Pb3Sn2Se2Te3 (I4mm)

The starting structure is that of PbTe (Fm-3m), with 2/5 of the Te replaced by Se and 2/5 of the Pb replaced by Sn in one ordered arrangement.

How was it computed?
The geometry is from PBE (VASP, 450 eV cutoff) under symmetry constraints. Single-point runs followed with r2SCAN (VASP). Values from the machine-learned potential PET-MAD-S 1.6 follow a separate relaxation.

Computing times, on virtual CPUs of a shared server
Method | k-points | One run
PBE (VASP) | 6×6×6 | 4.7 min on 1 CPU
r2SCAN (VASP) | 6×6×6 | 6.7 min on 1 CPU
PET-MAD-S 1.6 | n/a | under 1 s on 1 CPU
One run is the wall time to compute the 10-atom cell from scratch, at fixed geometry with those k-points, plus any analysis of its bands, orbitals and charges, which differs between methods.

A machine-learned potential finds that this structure, once disturbed, distorts and gains at least 9 meV per atom. Spin-orbit coupling is left out of the properties listed below, though the crystal holds Pb and Te. In r2SCAN, the conduction edge lies off the points of symmetry and was only roughly located, which at times puts the electron mass 10% or more off. In r2SCAN, the valence edge lies off the points of symmetry and was only roughly located, which at times puts the hole mass 10% or more off.

What does the calculation predict?
Band gap (eV): PBE gives 0.26, r2SCAN gives 0.33
Formation energy (eV/atom): PBE gives −0.397, PET-MAD-S 1.6 gives −0.458
Volume per atom (Å³): PBE gives 32.66, PET-MAD-S 1.6 gives 32.12
Harmonic-mean electron mass (m_e): r2SCAN gives 0.230
Harmonic-mean hole mass (m_e): r2SCAN gives 0.13
Highest TO phonon at Γ (cm⁻¹): PBE gives 139, PET-MAD-S 1.6 gives 138

The PBE gap is so narrow that the bands may be crossed or inverted.

What is known of its stability?
The polar vibrations of monochalcogenides of Ge, Sn or Pb are sensitive to the pseudopotential, the basis and, with a narrow gap or none, the k-mesh. Under one functional, two programs can differ on them by tens of cm⁻¹, and even on whether the cell is stable, so a difference between methods needn't come from the functional. At 0 K, PBE finds it unstable, with imaginary vibration at the zone centre (down to 73i cm⁻¹).

Where are the atoms?
The crystal is tetragonal (I4mm). Its primitive cell in extended XYZ format, in Å:
10
Lattice="3.1864 0 3.1864 3.1864 0 -3.1864 0 16.0826 3.1864" pbc="T T T"
Se 3.186 3.272 0
Se 3.186 9.663 0
Sn 3.186 9.648 3.186
Sn 3.186 0.025 0
Te 3.186 0.059 3.186
Te 3.186 6.609 3.186
Te 3.186 13.022 3.186
Pb 3.186 3.171 3.186
Pb 3.186 6.255 0
Pb 3.186 12.608 0